Relaxed structures: SnB2O3F2

Sheets with different numbers of (0001) layers were taken from layered SnB2O3F2, stacked as in the bulk. Each sheet stands free in vacuum, and its atoms and in-plane lattice relaxed.

SnB2O3F2 (P31m), relaxed in rVV10:
{"group": "P31m", "cell": {"a": 4.547, "c": 4.741}, "sites": [["B", "2b", "1/3", "2/3", 0.5728], ["F", "2b", "1/3", "2/3", 0.266], ["O", "3c", 0, 0.6053, 0.6748], ["Sn", "1a", 0, 0, 0.9898]]}

A sheet of SnB2O3F2 (P31m), 1 layer, relaxed in rVV10:
8
Lattice="4.584 0 0 -2.292 3.9699 0 0 0 16.4319" pbc="T T F"
Sn 0 0 6.738
O 1.835 0 7.926
O -0.918 1.589 7.926
O 1.375 2.381 7.926
B 2.292 1.323 8.524
B 0 2.647 8.524
F 2.292 1.323 9.867
F 0 2.647 9.867

A sheet of SnB2O3F2 (P31m), 1 layer, relaxed in r2SCAN+rVV10:
8
Lattice="4.5057 0 0 -2.2528 3.902 0 0 0 16.4319" pbc="T T F"
Sn 0 0 6.748
O 1.775 0 7.935
O -0.887 1.537 7.935
O 1.365 2.365 7.935
B 2.253 1.301 8.523
B 0 2.601 8.523
F 2.253 1.301 9.85
F 0 2.601 9.85

A sheet of SnB2O3F2 (P31m), 2 layers, relaxed in rVV10:
16
Lattice="4.5882 0 0 -2.2941 3.9735 0 0 0 21.173" pbc="T T F"
Sn 0 0 6.43
O 1.839 0 7.635
O -0.92 1.593 7.635
O 1.374 2.38 7.635
B 2.294 1.324 8.223
B 0 2.649 8.223
F 2.294 1.324 9.574
F 0 2.649 9.574
Sn 0 0 11.781
O 1.839 0 12.963
O -0.92 1.593 12.963
O 1.374 2.38 12.963
B 2.294 1.324 13.56
B 0 2.649 13.56
F 2.294 1.324 14.904
F 0 2.649 14.904

A sheet of SnB2O3F2 (P31m), 2 layers, relaxed in r2SCAN+rVV10:
16
Lattice="4.5136 0 0 -2.2568 3.9089 0 0 0 21.173" pbc="T T F"
Sn 0 0 6.383
O 1.783 0 7.565
O -0.891 1.544 7.565
O 1.365 2.365 7.565
B 2.257 1.303 8.15
B 0 2.606 8.15
F 2.257 1.303 9.479
F 0 2.606 9.479
Sn 0 0 11.87
O 1.783 0 13.045
O -0.892 1.544 13.045
O 1.365 2.365 13.045
B 2.257 1.303 13.633
B 0 2.606 13.633
F 2.257 1.303 14.96
F 0 2.606 14.96

A sheet of SnB2O3F2 (P31m), 3 layers, relaxed in rVV10:
24
Lattice="4.5671 0 0 -2.2835 3.9552 0 0 0 25.9141" pbc="T T F"
Sn 0 0 6.307
O 1.807 0 7.649
O -0.904 1.565 7.649
O 1.38 2.39 7.649
B 2.284 1.318 8.193
B 0 2.637 8.193
F 2.284 1.318 9.581
F 0 2.637 9.581
Sn 0 0 11.408
O 1.824 0 12.714
O -0.912 1.58 12.714
O 1.371 2.375 12.714
B 2.284 1.318 13.264
B 0 2.637 13.264
F 2.284 1.318 14.652
F 0 2.637 14.652
Sn 0 0 16.491
O 1.818 0 17.709
O -0.909 1.574 17.709
O 1.375 2.381 17.709
B 2.284 1.318 18.297
B 0 2.637 18.297
F 2.284 1.318 19.644
F 0 2.637 19.644

A sheet of SnB2O3F2 (P31m), 3 layers, relaxed in r2SCAN+rVV10:
24
Lattice="4.5028 0 0 -2.2514 3.8996 0 0 0 25.9141" pbc="T T F"
Sn 0 0 6.33
O 1.761 0 7.625
O -0.88 1.525 7.625
O 1.371 2.375 7.625
B 2.251 1.3 8.17
B 0 2.6 8.17
F 2.251 1.3 9.531
F 0 2.6 9.531
Sn 0 0 11.461
O 1.778 0 12.727
O -0.889 1.54 12.727
O 1.362 2.36 12.727
B 2.251 1.3 13.277
B 0 2.6 13.277
F 2.251 1.3 14.638
F 0 2.6 14.638
Sn 0 0 16.538
O 1.775 0 17.725
O -0.887 1.537 17.725
O 1.364 2.363 17.725
B 2.251 1.3 18.308
B 0 2.6 18.308
F 2.251 1.3 19.637
F 0 2.6 19.637

A sheet of SnB2O3F2 (P31m), 5 layers, relaxed in rVV10:
40
Lattice="4.5558 0 0 -2.2779 3.9455 0 0 0 35.3964" pbc="T T F"
Sn 0 0 6.265
O 1.79 0 7.699
O -0.895 1.55 7.699
O 1.383 2.395 7.699
B 2.278 1.315 8.213
B 0 2.63 8.213
F 2.278 1.315 9.63
F 0 2.63 9.63
Sn 0 0 11.195
O 1.81 0 12.584
O -0.905 1.568 12.584
O 1.373 2.378 12.584
B 2.278 1.315 13.104
B 0 2.63 13.104
F 2.278 1.315 14.521
F 0 2.63 14.521
Sn 0 0 16.079
O 1.81 0 17.467
O -0.905 1.568 17.467
O 1.373 2.378 17.467
B 2.278 1.315 17.987
B 0 2.63 17.987
F 2.278 1.315 19.404
F 0 2.63 19.404
Sn 0 0 20.963
O 1.81 0 22.35
O -0.905 1.568 22.35
O 1.373 2.378 22.35
B 2.278 1.315 22.871
B 0 2.63 22.871
F 2.278 1.315 24.287
F 0 2.63 24.287
Sn 0 0 25.907
O 1.8 0 27.145
O -0.9 1.559 27.145
O 1.378 2.386 27.145
B 2.278 1.315 27.727
B 0 2.63 27.727
F 2.278 1.315 29.075
F 0 2.63 29.075

A sheet of SnB2O3F2 (P31m), 5 layers, relaxed in r2SCAN+rVV10:
40
Lattice="4.4959 0 0 -2.2479 3.8935 0 0 0 35.3964" pbc="T T F"
Sn 0 0 6.357
O 1.747 0 7.739
O -0.873 1.513 7.739
O 1.375 2.381 7.739
B 2.248 1.298 8.255
B 0 2.596 8.255
F 2.248 1.298 9.642
F 0 2.596 9.642
Sn 0 0 11.263
O 1.769 0 12.602
O -0.885 1.532 12.602
O 1.363 2.361 12.602
B 2.248 1.298 13.125
B 0 2.596 13.125
F 2.248 1.298 14.512
F 0 2.596 14.512
Sn 0 0 16.13
O 1.769 0 17.47
O -0.885 1.532 17.47
O 1.363 2.361 17.47
B 2.248 1.298 17.992
B 0 2.596 17.992
F 2.248 1.298 19.38
F 0 2.596 19.38
Sn 0 0 20.999
O 1.77 0 22.338
O -0.885 1.532 22.338
O 1.363 2.361 22.338
B 2.248 1.298 22.86
B 0 2.596 22.86
F 2.248 1.298 24.248
F 0 2.596 24.248
Sn 0 0 25.897
O 1.763 0 27.098
O -0.881 1.527 27.098
O 1.367 2.367 27.098
B 2.248 1.298 27.678
B 0 2.596 27.678
F 2.248 1.298 29.007
F 0 2.596 29.007
